Relaxed structures: Cu2ZnGeS4

In Cu2ZnGeS4, one Ge atom in 4 was replaced by B or Sn. All runs used one cell of 32 atoms, in which the atoms and the lattice relaxed.

B substituting for Ge in Cu2ZnGeS4 (Pmn21), 1 in 4, relaxed in r2SCAN:
32
Lattice="0 6.4149 6.1077 0 -6.4322 6.1259 7.2968 -0.0086 6.1168" pbc="T T T"
Cu 1.805 1.114 2.956
Zn 0 -2.279 3.197
S 1.869 -1.01 3.854
S 0 2.053 3.937
S 0 -4.348 4.19
Cu 1.761 -1.167 6.133
Cu 5.544 -1.02 6.131
B 0 -4.301 6.157
Ge 0 2.114 6.175
Zn 3.728 2.175 6.16
S 1.578 -5.263 6.827
S 0 -2.459 6.794
S 5.719 1.16 6.818
S 1.798 1.003 6.943
S 3.684 -2.052 6.96
S 0 4.208 6.954
Zn 0 -2.273 9.098
Cu 5.492 1.106 9.072
Ge 3.647 -2.138 9.206
Cu 1.761 1.111 9.231
Ge 3.649 4.285 9.197
S 3.636 -4.256 9.932
S 3.661 2.168 9.923
S 1.829 -1.065 9.964
S 5.427 -1.019 9.971
S 5.468 5.358 9.954
Cu 1.753 -1.029 12.248
Cu 5.536 -1.176 12.25
Zn 3.568 2.167 12.276
S 3.613 -2.061 13.077
S 5.499 0.995 13.06
Cu 5.536 1.103 15.348

B substituting for Ge in Cu2ZnGeS4 (Pmn21), 1 in 4, relaxed in PBEsol:
32
Lattice="0 6.3615 6.0661 0 -6.3779 6.0833 7.2516 -0.0082 6.0747" pbc="T T T"
Cu 1.794 1.103 2.934
Zn 0 -2.257 3.175
S 1.845 -0.985 3.838
S 0 2.031 3.889
S 0 -4.319 4.156
B 0 -4.264 6.114
Cu 1.752 -1.154 6.088
Cu 5.51 -1.01 6.086
Ge 0 2.1 6.135
Zn 3.699 2.154 6.119
S 0 -2.428 6.739
S 1.568 -5.224 6.784
S 5.684 1.146 6.775
S 3.664 -2.027 6.889
S 1.797 0.977 6.91
S 0 4.201 6.911
Zn 0 -2.248 9.03
Cu 5.457 1.095 9.009
Ge 3.626 -2.123 9.143
Ge 3.626 4.246 9.134
Cu 1.752 1.101 9.168
S 3.612 -4.249 9.866
S 1.805 -1.042 9.906
S 5.407 -0.993 9.913
S 3.639 2.121 9.857
S 5.447 5.328 9.897
Cu 5.499 -1.162 12.162
Cu 1.741 -1.018 12.161
Zn 3.553 2.146 12.194
S 3.588 -2.035 12.964
S 5.455 0.969 12.985
Cu 5.5 1.092 15.243

B substituting for Ge in Cu2ZnGeS4 (Pmn21), 1 in 4, relaxed in r2SCAN+D3(BJ):
32
Lattice="0 6.3767 6.0771 0 -6.3944 6.0957 7.2525 -0.0088 6.0864" pbc="T T T"
Cu 1.795 1.107 2.938
Zn 0 -2.264 3.181
S 1.856 -1 3.837
S 0 2.041 3.917
S 0 -4.323 4.168
B 0 -4.276 6.127
Cu 1.749 -1.159 6.102
Cu 5.51 -1.015 6.099
Ge 0 2.102 6.145
Zn 3.703 2.161 6.129
S 1.57 -5.235 6.795
S 0 -2.443 6.761
S 5.682 1.15 6.785
S 3.662 -2.04 6.923
S 1.79 0.994 6.911
S 0 4.186 6.922
Cu 5.457 1.098 9.025
Zn 0 -2.258 9.052
Ge 3.626 -2.126 9.16
Cu 1.75 1.105 9.182
Ge 3.627 4.259 9.151
S 3.614 -4.235 9.886
S 1.815 -1.057 9.916
S 5.397 -1.009 9.924
S 3.639 2.151 9.876
S 5.437 5.329 9.907
Cu 5.504 -1.168 12.188
Cu 1.742 -1.024 12.185
Zn 3.549 2.152 12.216
S 3.59 -2.049 13.009
S 5.462 0.985 12.997
Cu 5.502 1.096 15.269

Sn substituting for Ge in Cu2ZnGeS4 (Pmn21), 1 in 4, relaxed in r2SCAN:
32
Lattice="0 6.5207 6.2084 0 -6.512 6.1992 7.4622 0.0044 6.2038" pbc="T T T"
Zn 0 -2.221 3.088
Cu 1.89 1.1 3.146
S 1.905 -1.074 3.914
S 0 2.112 3.967
Sn 0 -4.338 6.242
Cu 1.882 -1.078 6.191
Cu 5.565 -1.14 6.195
Ge 0 2.185 6.228
Zn 3.71 2.241 6.249
S 0 4.316 6.948
S 1.815 1.081 6.987
S 1.944 -5.527 7.064
S 0 -2.067 7.051
S 3.708 -2.113 7.093
S 5.519 0.99 7.068
Ge 3.732 -2.167 9.35
Cu 1.901 1.101 9.265
Cu 5.572 1.104 9.349
Zn 0 -2.196 9.384
Ge 3.73 4.349 9.354
S 0 2.1 10.032
S 3.743 -4.283 10.101
S 5.557 -1.07 10.117
S 1.932 -1.041 10.124
S 3.719 2.233 10.106
S 5.53 5.476 10.128
Cu 1.897 -1.135 12.399
Cu 5.58 -1.074 12.395
Zn 3.752 2.246 12.453
S 5.648 1.085 13.191
S 3.755 -2.109 13.297
Cu 5.562 1.105 15.468

Sn substituting for Ge in Cu2ZnGeS4 (Pmn21), 1 in 4, relaxed in PBEsol:
32
Lattice="0 6.4667 6.1652 0 -6.4587 6.1568 7.4229 0.004 6.161" pbc="T T T"
Zn 0 -2.197 3.068
Cu 1.879 1.093 3.125
S 1.884 -1.05 3.897
S 0 2.084 3.917
Sn 0 -4.298 6.199
Cu 1.871 -1.073 6.15
Cu 5.538 -1.132 6.155
Ge 0 2.167 6.186
Zn 3.695 2.219 6.203
S 1.819 1.057 6.949
S 0 4.308 6.9
S 1.942 -5.496 7.027
S 3.688 -2.086 7.02
S 0 -2.021 7.001
S 5.481 0.966 7.031
Cu 1.89 1.093 9.203
Zn 0 -2.178 9.32
Ge 3.712 -2.151 9.285
Cu 5.544 1.097 9.287
Ge 3.711 4.311 9.289
S 0 2.074 9.941
S 3.724 -4.278 10.029
S 3.699 2.185 10.033
S 1.909 -1.018 10.064
S 5.539 -1.046 10.058
S 5.514 5.445 10.068
Cu 1.884 -1.128 12.316
Cu 5.552 -1.069 12.311
Zn 3.728 2.223 12.364
S 5.604 1.061 13.11
S 3.735 -2.082 13.181
Cu 5.533 1.097 15.364

Sn substituting for Ge in Cu2ZnGeS4 (Pmn21), 1 in 4, relaxed in r2SCAN+D3(BJ):
32
Lattice="0 6.481 6.1771 0 -6.4725 6.1681 7.4174 0.0043 6.1726" pbc="T T T"
Zn 0 -2.206 3.071
Cu 1.879 1.094 3.129
S 1.89 -1.065 3.895
S 0 2.099 3.945
Sn 0 -4.311 6.21
Cu 1.871 -1.072 6.157
Cu 5.532 -1.134 6.162
Ge 0 2.171 6.197
Zn 3.689 2.227 6.217
S 0 4.293 6.914
S 1.935 -5.497 7.031
S 0 -2.05 7.018
S 5.483 0.98 7.035
S 1.806 1.072 6.953
S 3.685 -2.099 7.056
Cu 1.891 1.094 9.216
Zn 0 -2.181 9.338
Ge 3.71 -2.154 9.303
Cu 5.539 1.098 9.302
Ge 3.707 4.323 9.307
S 0 2.086 9.979
S 3.721 -4.261 10.052
S 5.527 -1.061 10.068
S 1.918 -1.031 10.074
S 3.696 2.216 10.057
S 5.499 5.446 10.079
Cu 1.885 -1.13 12.335
Cu 5.547 -1.068 12.33
Zn 3.729 2.232 12.389
S 5.611 1.076 13.126
S 3.733 -2.095 13.228
Cu 5.526 1.098 15.388
